Relaxed structures: MgCd4O5

In MgCd4O5, one Cd atom in 12 (site 2 of 2) was replaced by In or Au. All runs used one cell of 30 atoms, in which the atoms and the lattice relaxed.

MgCd4O5 (C2/m), relaxed in PBEsol (VASP):
{"group": "C2/m", "cell": {"a": 10.868, "b": 3.25, "c": 8.042, "beta": 119.69}, "sites": [["Cd", "4i", 0.1033, 0, 0.3999], ["Cd", "4i", 0.1975, 0.5, 0.8058], ["Mg", "2b", 0, 0.5, 0], ["O", "2d", 0, 0.5, 0.5], ["O", "4i", 0.0892, 0, 0.9105], ["O", "4i", 0.192, 0.5, 0.2831]]}

In substituting for Cd (site 2 of 2) in MgCd4O5 (C2/m), 1 in 12, relaxed in PBEsol (VASP):
30
Lattice="-5.4553 -4.8756 -0.0022 -5.4553 4.8756 -0.0022 3.9647 0 -7.0047" pbc="T T T"
Mg -1.464 3.25 -6.945
O 2.642 -0.017 -6.39
O -2.813 1.643 -6.392
O -2.784 -1.625 -6.298
Cd -4.435 0.032 -5.651
Cd 1.053 -1.625 -5.647
Cd 1.021 1.593 -5.648
O -5.956 -1.625 -5.023
O -0.589 -0.059 -4.987
O -6.045 1.684 -4.989
In -1.957 -1.625 -4.24
Cd -7.404 -0.024 -4.193
Cd -1.949 1.649 -4.191
O -3.407 -3.179 -3.563
O -3.407 -0.071 -3.563
O -3.49 3.25 -3.488
Cd -5.001 -1.625 -2.792
Cd 0.484 0.021 -2.787
Cd -4.971 1.604 -2.789
O -1.052 -1.625 -2.199
O -6.42 -0.001 -1.96
O -0.965 1.626 -1.958
Cd -2.528 -0.003 -1.359
Cd -7.983 1.628 -1.361
Cd -7.978 -1.625 -1.341
O -4.12 -1.625 -0.623
O -9.594 -0.011 -0.617
O -4.139 1.636 -0.615
Mg -5.459 -3.258 -0.013
Mg -5.459 0.008 -0.013

Au substituting for Cd (site 2 of 2) in MgCd4O5 (C2/m), 1 in 12, relaxed in PBEsol (VASP):
30
Lattice="-5.4056 -4.8327 -0.0539 -5.4056 4.8327 -0.0539 3.8615 0 -7.0984" pbc="T T T"
Mg -1.512 3.222 -7.08
O -2.938 -1.611 -6.769
O -2.859 1.576 -6.459
O 2.547 0.035 -6.405
Cd 0.996 -1.611 -5.771
Cd -4.4 -0.018 -5.814
Cd 1.006 1.629 -5.76
O -5.947 -1.611 -5.203
O -0.64 -0.109 -5.088
O -6.045 1.72 -5.142
Cd -7.373 -0.002 -4.358
Au -1.988 -1.611 -4.335
Cd -1.968 1.613 -4.304
O -3.394 -3.122 -3.65
O -3.394 -0.1 -3.65
O -3.518 3.222 -3.595
Cd -4.971 -1.611 -2.881
Cd -5.012 1.652 -2.866
Cd 0.393 -0.041 -2.812
O -6.388 0.028 -2.176
O -0.982 1.583 -2.122
O -0.887 -1.611 -1.733
Cd -7.979 -1.611 -1.531
Cd -7.905 1.637 -1.458
Cd -2.499 -0.026 -1.404
O -4.101 -1.611 -0.682
O -9.485 0.077 -0.704
O -4.079 1.534 -0.65
Mg -5.427 -3.189 -0.07
Mg -5.427 -0.033 -0.07
